Trigonal Co5NiO8 from first principles

This crystal was modelled from Fe3O4 (Fd-3m) by replacing Fe by Ni, then replacing 83.3% of the Ni by Co in an ordered pattern.

How was it computed?
PBEsol: plane-wave DFT (VASP), gave the structure
MACE-MPA-0: machine-learned potential, relaxed for itself

Computing times, on virtual CPUs of a shared server
Method | k-points | One run
PBEsol (VASP) | 7×7×7 | 1.7 min on 16 CPUs
MACE-MPA-0 | n/a | under 1 s on 1 CPU
One run is the wall time to compute the 14-atom cell from scratch, at fixed geometry with those k-points, plus any analysis of its bands, orbitals and charges, which differs between methods.

PBEsol often misses the gap of magnetic compounds like this one. The spins were started parallel, and another order may lie lower.

Where are the atoms?
The crystal is trigonal (R-3m). Its primitive cell in POSCAR format:
Co5NiO8
1.0
-0.0037 4.0005 4.0005
3.9968 0 3.9968
3.9968 3.9968 0
O Co Ni
8 5 1
Direct
0.3566 0.9082 0.3676
0.8934 0.8824 0.3418
0.8934 0.8824 0.8824
0.3566 0.3676 0.9082
0.34 0.8867 0.8867
0.3566 0.3676 0.3676
0.8934 0.3418 0.8824
0.91 0.3633 0.3633
0.4943 0.5019 0.5019
0.125 0.125 0.625
0.125 0.125 0.125
0.7557 0.7481 0.7481
0.125 0.625 0.125
0.625 0.125 0.125

What does the calculation predict?
Property | Method and value
Volume per atom (Å³) | MACE-MPA-0 gives 10.22
Bulk modulus (GPa) | MACE-MPA-0 gives 125

What is known of its stability?
At 0 K, MACE-MPA-0 finds no imaginary vibration at the zone centre.